Relaxed structures: HfZr2CN2

Biaxial strain was applied to HfZr2CN2 in the (11-20) plane. Positive strain is tensile. The atoms and the rest of the lattice relaxed, so that the only stress is the imposed one.

HfZr2CN2 (P3m1), -1% biaxial strain in the (11-20) plane, relaxed in PBE (Quantum ESPRESSO):
{"group": "Cm", "cell": {"a": 5.603, "b": 3.288, "c": 7.904, "beta": 90.0}, "sites": [["C", "2a", 0, 0, 0.0039], ["Hf", "2a", 0.334, 0, 0.1648], ["N", "2a", 0.1665, 0.5, 0.3342], ["N", "2a", 0.3334, 0, 0.6617], ["Zr", "2a", 0.1663, 0.5, 0.8346], ["Zr", "2a", 0.4997, 0.5, 0.5009]]}

HfZr2CN2 (P3m1), -2% biaxial strain in the (11-20) plane, relaxed in PBE (Quantum ESPRESSO):
{"group": "Cm", "cell": {"a": 5.547, "b": 3.309, "c": 7.824, "beta": 90.0}, "sites": [["C", "2a", 0, 0, 0.0037], ["Hf", "2a", 0.3347, 0, 0.165], ["N", "2a", 0.1663, 0.5, 0.3344], ["N", "2a", 0.3335, 0, 0.6617], ["Zr", "2a", 0.166, 0.5, 0.8344], ["Zr", "2a", 0.4995, 0.5, 0.5008]]}

HfZr2CN2 (P3m1), -3% biaxial strain in the (11-20) plane, relaxed in PBE (Quantum ESPRESSO):
{"group": "Cm", "cell": {"a": 5.49, "b": 3.33, "c": 7.745, "beta": 90.0}, "sites": [["C", "2a", 0, 0, 0.0036], ["Hf", "2a", 0.3352, 0, 0.1652], ["N", "2a", 0.1662, 0.5, 0.3345], ["N", "2a", 0.3336, 0, 0.6616], ["Zr", "2a", 0.1656, 0.5, 0.8343], ["Zr", "2a", 0.4993, 0.5, 0.5007]]}

HfZr2CN2 (P3m1), -3% biaxial strain in the (11-20) plane, other dimensions held, relaxed in PBE (Quantum ESPRESSO):
{"group": "Cm", "cell": {"a": 5.49, "b": 3.268, "c": 7.745, "beta": 90.0}, "sites": [["C", "2a", 0, 0, 0.0035], ["Hf", "2a", 0.3344, 0, 0.1655], ["N", "2a", 0.1664, 0.5, 0.3342], ["N", "2a", 0.3335, 0, 0.662], ["Zr", "2a", 0.1661, 0.5, 0.8342], ["Zr", "2a", 0.4996, 0.5, 0.5006]]}
